Ce2CuAuO2S2 (P21/m)

This crystal was built from CeCuOS (P4/nmm) by making a 2 + 2 superlattice of Cu and Ag (100) planes, then replacing Ag by Au.

VASP relaxed the cell in PBEsol, with PBE PAW potentials (O, S, Cu, Ce, Au), a 520 eV cutoff, Gaussian smearing of 0.1 eV. That geometry also served for r2SCAN (VASP). A copy was also relaxed with the machine-learned potential SevenNet-l3i5.

Computing times, on virtual CPUs of a shared Intel Xeon server
Method | k-points | One run
PBEsol (VASP) | 9×5×4 | 7.9 min on 16 CPUs
r2SCAN (VASP) | 9×5×4 | 40 min on 16 CPUs
SevenNet-l3i5 | n/a | under 1 s on 1 CPU
One run is the wall time to compute the 16-atom cell from scratch, at fixed geometry with those k-points, plus any analysis of its bands, orbitals and charges, which differs between methods.

A machine-learned potential finds that this structure, once disturbed, distorts and gains at least 32 meV per atom. The formation energy's elemental references include the S8 molecule. The density of states is a broadened average over interpolated bands, and can be 20% or more from the value at the Fermi level itself. The spins were started parallel, and another order may lie lower.

Property | PBEsol | SevenNet-l3i5 | r2SCAN
Formation energy (eV/atom) | −1.928 | −1.885 | n/a
Spin moment per atom (μB) | 0.13 | n/a | 0.17
Volume per atom (Å³) | 16.05 | 17.48 | n/a
Density of states within 0.4 eV of E_F (states/eV per atom) | n/a | n/a | 0.81

It has no band gap in PBEsol.

At 0 K, SevenNet-l3i5 finds it unstable against strain.

The crystal is monoclinic (P21/m). Its primitive cell in POSCAR format:
Ce2CuAuO2S2
1.0
-3.7662 0 0
0 0.4683 -7.7891
0 -8.7876 0.5271
O S Au Cu Ce
4 4 2 2 4
Direct
0 0.9996 0.5028
0 0.5005 0.491
0.5 0.7504 0.4972
0.5 0.2495 0.509
0 0.7846 0.7911
0 0.305 0.8004
0.5 0.9654 0.2089
0.5 0.445 0.1996
0 0.0405 0.0131
0.5 0.7095 0.9869
0 0.4824 0.0387
0.5 0.2676 0.9613
0 0.7334 0.3505
0 0.2276 0.3563
0.5 0.0166 0.6495
0.5 0.5224 0.6437